Relaxed structures: Ba4Ag2Ga

One point defect at a time was put into Ba4Ag2Ga: Ga vacancy; Ag-on-Ga antisite; Ba vacancy (5-fold site). The perfect cell has 28 atoms. Its lattice was held, and the atoms relaxed.

Ba4Ag2Ga (R-3m), relaxed in r2SCAN+SOC:
{"group": "R-3m", "cell": {"a": 5.791, "c": 28.103}, "sites": [["Ag", "6c", 0, 0, 0.2491], ["Ba", "6c", 0, 0, 0.1216], ["Ba", "6c", 0, 0, 0.3719], ["Ga", "3a", 0, 0, 0]]}

A neutral Ga vacancy in Ba4Ag2Ga (R-3m), 28-atom cell, relaxed in r2SCAN:
{"group": "R-3m", "cell": {"a": 11.589, "c": 28.096}, "sites": [["Ag", "6c", 0, 0, 0.2492], ["Ag", "18h", 0.002, 0.501, 0.7508], ["Ba", "6c", 0, 0, 0.1245], ["Ba", "6c", 0, 0, 0.3742], ["Ba", "18h", 0.001, 0.5005, 0.8783], ["Ba", "18h", 0.0073, 0.5036, 0.3722], ["Ga", "9e", 0, 0.5, 0]]}

A neutral Ga vacancy in Ba4Ag2Ga (R-3m), 28-atom cell, relaxed in PBEsol:
{"group": "R-3m", "cell": {"a": 11.342, "c": 27.525}, "sites": [["Ag", "6c", 0, 0, 0.2501], ["Ag", "18h", 0.0007, 0.5003, 0.7503], ["Ba", "6c", 0, 0, 0.1243], ["Ba", "6c", 0, 0, 0.3749], ["Ba", "18h", 0.0016, 0.5008, 0.8777], ["Ba", "18h", 0.0059, 0.5029, 0.3727], ["Ga", "9e", 0, 0.5, 0]]}

A neutral Ga vacancy in Ba4Ag2Ga (R-3m), 28-atom cell, relaxed in r2SCAN+SOC:
{"group": "R-3m", "cell": {"a": 11.582, "c": 28.103}, "sites": [["Ag", "6c", 0, 0, 0.2492], ["Ag", "18h", 0.002, 0.501, 0.7508], ["Ba", "6c", 0, 0, 0.1246], ["Ba", "6c", 0, 0, 0.3742], ["Ba", "18h", 0.001, 0.5005, 0.8783], ["Ba", "18h", 0.0071, 0.5036, 0.3722], ["Ga", "9e", 0, 0.5, 0]]}

A neutral Ag-on-Ga antisite in Ba4Ag2Ga (R-3m), 28-atom cell, relaxed in r2SCAN:
{"group": "R-3m", "cell": {"a": 11.589, "c": 28.096}, "sites": [["Ag", "3a", 0, 0, 0], ["Ag", "6c", 0, 0, 0.2484], ["Ag", "18h", 0.0006, 0.5003, 0.7509], ["Ba", "6c", 0, 0, 0.1238], ["Ba", "6c", 0, 0, 0.3728], ["Ba", "18h", 0.0005, 0.5002, 0.1217], ["Ba", "18h", 0.0034, 0.5017, 0.3722], ["Ga", "9e", 0, 0.5, 0]]}

A neutral Ag-on-Ga antisite in Ba4Ag2Ga (R-3m), 28-atom cell, relaxed in PBEsol:
{"group": "R-3m", "cell": {"a": 11.342, "c": 27.525}, "sites": [["Ag", "3a", 0, 0, 0], ["Ag", "6c", 0, 0, 0.2494], ["Ag", "18h", 0.0006, 0.5003, 0.2498], ["Ba", "6c", 0, 0, 0.1238], ["Ba", "6c", 0, 0, 0.3733], ["Ba", "18h", 0.0004, 0.5002, 0.1223], ["Ba", "18h", 0.0019, 0.501, 0.373], ["Ga", "9e", 0, 0.5, 0]]}

A neutral Ag-on-Ga antisite in Ba4Ag2Ga (R-3m), 28-atom cell, relaxed in r2SCAN+SOC:
{"group": "R-3m", "cell": {"a": 11.582, "c": 28.103}, "sites": [["Ag", "3a", 0, 0, 0], ["Ag", "6c", 0, 0, 0.2485], ["Ag", "18h", 0.0006, 0.5003, 0.7509], ["Ba", "6c", 0, 0, 0.1238], ["Ba", "6c", 0, 0, 0.3728], ["Ba", "18h", 0.0005, 0.5003, 0.1217], ["Ba", "18h", 0.0034, 0.5017, 0.3723], ["Ga", "9e", 0, 0.5, 0]]}

A neutral Ba vacancy (5-fold site) in Ba4Ag2Ga (R-3m), 28-atom cell, relaxed in r2SCAN:
{"group": "R3m", "cell": {"a": 11.589, "c": 28.096}, "sites": [["Ag", "3a", 0, 0, 0.2575], ["Ag", "3a", 0, 0, 0.7486], ["Ag", "9b", 0.0002, 0.5001, 0.2494], ["Ag", "9b", 0.1767, 0.3533, 0.0834], ["Ba", "3a", 0, 0, 0.3744], ["Ba", "3a", 0, 0, 0.6267], ["Ba", "3a", 0, 0, 0.8763], ["Ba", "9b", 0.0206, 0.5103, 0.8742], ["Ba", "9b", 0.167, 0.334, 0.9614], ["Ba", "9b", 0.1678, 0.3357, 0.455], ["Ba", "9b", 0.1768, 0.3536, 0.7103], ["Ga", "3a", 0, 0, 0.9923], ["Ga", "9b", 0.1688, 0.3376, 0.3337]]}

A neutral Ba vacancy (5-fold site) in Ba4Ag2Ga (R-3m), 28-atom cell, relaxed in PBEsol:
{"group": "R3m", "cell": {"a": 11.342, "c": 27.525}, "sites": [["Ag", "3a", 0, 0, 0.2585], ["Ag", "3a", 0, 0, 0.7466], ["Ag", "9b", 0.1668, 0.3337, 0.5842], ["Ag", "9b", 0.1763, 0.3525, 0.0825], ["Ba", "3a", 0, 0, 0.3754], ["Ba", "3a", 0, 0, 0.6246], ["Ba", "3a", 0, 0, 0.8752], ["Ba", "9b", 0.0225, 0.5113, 0.8734], ["Ba", "9b", 0.1668, 0.3337, 0.9609], ["Ba", "9b", 0.1676, 0.3353, 0.4558], ["Ba", "9b", 0.1762, 0.3525, 0.7113], ["Ga", "3a", 0, 0, 0.9922], ["Ga", "9b", 0.1691, 0.3383, 0.3337]]}

A neutral Ba vacancy (5-fold site) in Ba4Ag2Ga (R-3m), 28-atom cell, relaxed in r2SCAN+SOC:
{"group": "R3m", "cell": {"a": 11.582, "c": 28.103}, "sites": [["Ag", "3a", 0, 0, 0.2576], ["Ag", "3a", 0, 0, 0.7485], ["Ag", "9b", 0.0001, 0.5, 0.2495], ["Ag", "9b", 0.1768, 0.3535, 0.0834], ["Ba", "3a", 0, 0, 0.3744], ["Ba", "3a", 0, 0, 0.6266], ["Ba", "3a", 0, 0, 0.8762], ["Ba", "9b", 0.0208, 0.5104, 0.8741], ["Ba", "9b", 0.167, 0.334, 0.9614], ["Ba", "9b", 0.1679, 0.3357, 0.455], ["Ba", "9b", 0.1769, 0.3537, 0.7104], ["Ga", "3a", 0, 0, 0.992], ["Ga", "9b", 0.1688, 0.3376, 0.3337]]}
